Relaxed structures: NbWMo2

In NbWMo2, one W atom in 8 was replaced by Ti or Zr. All runs used one cell of 32 atoms, in which the atoms and the lattice relaxed.

NbWMo2 (F-43m), relaxed in HSE06:
{"group": "F-43m", "cell": {"a": 6.35}, "sites": [["Mo", "4b", 0, 0, 0.5], ["Mo", "4c", 0.25, 0.25, 0.25], ["Nb", "4a", 0, 0, 0], ["W", "4d", 0.25, 0.25, 0.75]]}

Ti substituting for W in NbWMo2 (F-43m), 1 in 8, relaxed in r2SCAN:
{"group": "F-43m", "cell": {"a": 12.75}, "sites": [["Mo", "4a", 0, 0, 0], ["Mo", "4b", 0, 0, 0.5], ["Mo", "16e", 0.124, 0.124, 0.876], ["Mo", "16e", 0.1252, 0.1252, 0.3748], ["Mo", "24g", 0.001, 0.25, 0.75], ["Nb", "16e", 0.1244, 0.1244, 0.6244], ["Nb", "16e", 0.1253, 0.1253, 0.1253], ["Ti", "4d", 0.25, 0.25, 0.75], ["W", "4c", 0.25, 0.25, 0.25], ["W", "24f", 0, 0, 0.2502]]}

Ti substituting for W in NbWMo2 (F-43m), 1 in 8, relaxed in PBEsol:
{"group": "F-43m", "cell": {"a": 12.662}, "sites": [["Mo", "4a", 0, 0, 0], ["Mo", "4b", 0, 0, 0.5], ["Mo", "16e", 0.1242, 0.1242, 0.8758], ["Mo", "16e", 0.1252, 0.1252, 0.3748], ["Mo", "24g", 0.0008, 0.25, 0.75], ["Nb", "16e", 0.1246, 0.1246, 0.6246], ["Nb", "16e", 0.1253, 0.1253, 0.1253], ["Ti", "4d", 0.25, 0.25, 0.75], ["W", "4c", 0.25, 0.25, 0.25], ["W", "24f", 0, 0, 0.2502]]}

Ti substituting for W in NbWMo2 (F-43m), 1 in 8, relaxed in HSE06:
{"group": "F-43m", "cell": {"a": 12.7}, "sites": [["Mo", "4a", 0, 0, 0], ["Mo", "4b", 0, 0, 0.5], ["Mo", "16e", 0.124, 0.124, 0.876], ["Mo", "16e", 0.1252, 0.1252, 0.3748], ["Mo", "24g", 0.0011, 0.25, 0.75], ["Nb", "16e", 0.1243, 0.1243, 0.6243], ["Nb", "16e", 0.1253, 0.1253, 0.1253], ["Ti", "4d", 0.25, 0.25, 0.75], ["W", "4c", 0.25, 0.25, 0.25], ["W", "24f", 0, 0, 0.2502]]}

Zr substituting for W in NbWMo2 (F-43m), 1 in 8, relaxed in r2SCAN:
{"group": "F-43m", "cell": {"a": 12.788}, "sites": [["Mo", "4a", 0, 0, 0], ["Mo", "4b", 0, 0, 0.5], ["Mo", "16e", 0.1227, 0.1227, 0.8773], ["Mo", "16e", 0.1255, 0.1255, 0.3745], ["Mo", "24g", 0.0008, 0.25, 0.25], ["Nb", "16e", 0.1231, 0.1231, 0.6231], ["Nb", "16e", 0.1255, 0.1255, 0.1255], ["W", "4c", 0.25, 0.25, 0.25], ["W", "24f", 0, 0, 0.25], ["Zr", "4d", 0.25, 0.25, 0.75]]}

Zr substituting for W in NbWMo2 (F-43m), 1 in 8, relaxed in PBEsol:
{"group": "F-43m", "cell": {"a": 12.699}, "sites": [["Mo", "4a", 0, 0, 0], ["Mo", "4b", 0, 0, 0.5], ["Mo", "16e", 0.1229, 0.1229, 0.8771], ["Mo", "16e", 0.1255, 0.1255, 0.3745], ["Mo", "24g", 0.0009, 0.25, 0.25], ["Nb", "16e", 0.1233, 0.1233, 0.6233], ["Nb", "16e", 0.1254, 0.1254, 0.1254], ["W", "4c", 0.25, 0.25, 0.25], ["W", "24f", 0, 0, 0.25], ["Zr", "4d", 0.25, 0.25, 0.75]]}

Zr substituting for W in NbWMo2 (F-43m), 1 in 8, relaxed in r2SCAN+SOC:
{"group": "F-43m", "cell": {"a": 12.79}, "sites": [["Mo", "4a", 0, 0, 0], ["Mo", "4b", 0, 0, 0.5], ["Mo", "16e", 0.1227, 0.1227, 0.8773], ["Mo", "16e", 0.1255, 0.1255, 0.3745], ["Mo", "24g", 0.0008, 0.25, 0.25], ["Nb", "16e", 0.1231, 0.1231, 0.6231], ["Nb", "16e", 0.1255, 0.1255, 0.1255], ["W", "4c", 0.25, 0.25, 0.25], ["W", "24f", 0, 0, 0.25], ["Zr", "4d", 0.25, 0.25, 0.75]]}

Zr substituting for W in NbWMo2 (F-43m), 1 in 8, relaxed in HSE06:
{"group": "F-43m", "cell": {"a": 12.738}, "sites": [["Mo", "4a", 0, 0, 0], ["Mo", "4b", 0, 0, 0.5], ["Mo", "16e", 0.1226, 0.1226, 0.8774], ["Mo", "16e", 0.1256, 0.1256, 0.3744], ["Mo", "24g", 0.0006, 0.25, 0.25], ["Nb", "16e", 0.123, 0.123, 0.623], ["Nb", "16e", 0.1255, 0.1255, 0.1255], ["W", "4c", 0.25, 0.25, 0.25], ["W", "24f", 0, 0, 0.25], ["Zr", "4d", 0.25, 0.25, 0.75]]}
